Relaxed structures: Bi2Te2S

In Bi2Te2S, one Bi atom in 14 was replaced by Gd or Er. All runs used one cell of 35 atoms, in which the atoms and the lattice relaxed.

Bi2Te2S (R-3m), relaxed in rVV10 (our DFT code):
{"group": "R-3m", "cell": {"a": 4.336, "c": 30.303}, "sites": [["Bi", "6c", 0, 0, 0.3914], ["S", "3a", 0, 0, 0], ["Te", "6c", 0, 0, 0.2157]]}

Bi2Te2S (R-3m), relaxed in HSE06+D3(BJ) (VASP):
{"group": "R-3m", "cell": {"a": 4.181, "c": 29.24}, "sites": [["Bi", "6c", 0, 0, 0.3916], ["S", "3a", 0, 0, 0], ["Te", "6c", 0, 0, 0.2145]]}

Gd substituting for Bi in Bi2Te2S (R-3m), 1 in 14, spin-polarized, relaxed in rVV10 (our DFT code):
{"group": "R3", "cell": {"a": 11.475, "c": 30.273}, "sites": [["Bi", "3a", 0, 0, 0.7522], ["Bi", "9b", 0.0452, 0.8055, 0.2025], ["Bi", "9b", 0.0497, 0.8092, 0.4168], ["Bi", "9b", 0.1448, 0.4257, 0.5357], ["Bi", "9b", 0.1472, 0.4299, 0.752], ["Gd", "3a", 0, 0, 0.5253], ["S", "3a", 0, 0, 0.1427], ["S", "9b", 0.0465, 0.8081, 0.8093], ["S", "9b", 0.1531, 0.4413, 0.1444], ["Te", "3a", 0, 0, 0.3573], ["Te", "3a", 0, 0, 0.9271], ["Te", "9b", 0.046, 0.8129, 0.5932], ["Te", "9b", 0.0468, 0.8113, 0.0254], ["Te", "9b", 0.1411, 0.4284, 0.9276], ["Te", "9b", 0.1417, 0.4306, 0.3584]]}

Gd substituting for Bi in Bi2Te2S (R-3m), 1 in 14, spin-polarized, relaxed in r2SCAN+D3(BJ) (our DFT code):
{"group": "R3", "cell": {"a": 11.268, "c": 30.526}, "sites": [["Bi", "3a", 0, 0, 0.7531], ["Bi", "9b", 0.0447, 0.8051, 0.201], ["Bi", "9b", 0.0499, 0.8101, 0.4182], ["Bi", "9b", 0.1448, 0.426, 0.5342], ["Bi", "9b", 0.1476, 0.4296, 0.7533], ["Gd", "3a", 0, 0, 0.5259], ["S", "3a", 0, 0, 0.1423], ["S", "9b", 0.0457, 0.8076, 0.8091], ["S", "9b", 0.1538, 0.4418, 0.1443], ["Te", "3a", 0, 0, 0.3601], ["Te", "3a", 0, 0, 0.9239], ["Te", "9b", 0.047, 0.8115, 0.0285], ["Te", "9b", 0.0471, 0.8099, 0.5908], ["Te", "9b", 0.1408, 0.4288, 0.9245], ["Te", "9b", 0.1416, 0.4304, 0.3611]]}

Gd substituting for Bi in Bi2Te2S (R-3m), 1 in 14, spin-polarized, relaxed in HSE06+D3(BJ) (VASP):
{"group": "R3", "cell": {"a": 11.071, "c": 29.231}, "sites": [["Bi", "3a", 0, 0, 0.7514], ["Bi", "9b", 0.0454, 0.8058, 0.2023], ["Bi", "9b", 0.0498, 0.8096, 0.4164], ["Bi", "9b", 0.1443, 0.4263, 0.5354], ["Bi", "9b", 0.1465, 0.4296, 0.7519], ["Gd", "3a", 0, 0, 0.5276], ["S", "3a", 0, 0, 0.1427], ["S", "9b", 0.0454, 0.8082, 0.8094], ["S", "9b", 0.1529, 0.4397, 0.1441], ["Te", "3a", 0, 0, 0.3563], ["Te", "3a", 0, 0, 0.9281], ["Te", "9b", 0.047, 0.81, 0.5949], ["Te", "9b", 0.0471, 0.8123, 0.0247], ["Te", "9b", 0.1412, 0.4287, 0.9287], ["Te", "9b", 0.1415, 0.4308, 0.3569]]}

Er substituting for Bi in Bi2Te2S (R-3m), 1 in 14, spin-polarized, relaxed in rVV10 (our DFT code):
{"group": "R3", "cell": {"a": 11.459, "c": 30.241}, "sites": [["Bi", "3a", 0, 0, 0.1806], ["Bi", "9b", 0.0461, 0.8055, 0.6311], ["Bi", "9b", 0.0495, 0.8097, 0.8456], ["Bi", "9b", 0.1446, 0.425, 0.9643], ["Bi", "9b", 0.1471, 0.4299, 0.1804], ["Er", "3a", 0, 0, 0.9538], ["S", "3a", 0, 0, 0.5713], ["S", "9b", 0.0468, 0.808, 0.2379], ["S", "9b", 0.1545, 0.4431, 0.573], ["Te", "3a", 0, 0, 0.3558], ["Te", "3a", 0, 0, 0.7858], ["Te", "9b", 0.0454, 0.8151, 0.0216], ["Te", "9b", 0.0465, 0.8108, 0.4538], ["Te", "9b", 0.1414, 0.4281, 0.3563], ["Te", "9b", 0.1417, 0.4304, 0.7868]]}

Er substituting for Bi in Bi2Te2S (R-3m), 1 in 14, spin-polarized, relaxed in r2SCAN+D3(BJ) (our DFT code):
{"group": "R3", "cell": {"a": 11.252, "c": 30.516}, "sites": [["Bi", "3a", 0, 0, 0.2469], ["Bi", "9b", 0.0516, 0.2371, 0.9135], ["Bi", "9b", 0.0527, 0.2414, 0.1325], ["Bi", "9b", 0.1386, 0.7122, 0.4656], ["Bi", "9b", 0.1441, 0.7166, 0.2482], ["Er", "3a", 0, 0, 0.4744], ["S", "3a", 0, 0, 0.8577], ["S", "9b", 0.0443, 0.221, 0.522], ["S", "9b", 0.1407, 0.7126, 0.8575], ["Te", "3a", 0, 0, 0.0761], ["Te", "3a", 0, 0, 0.64], ["Te", "9b", 0.0446, 0.2365, 0.3056], ["Te", "9b", 0.0463, 0.2383, 0.742], ["Te", "9b", 0.1444, 0.7133, 0.6382], ["Te", "9b", 0.1466, 0.7129, 0.0765]]}
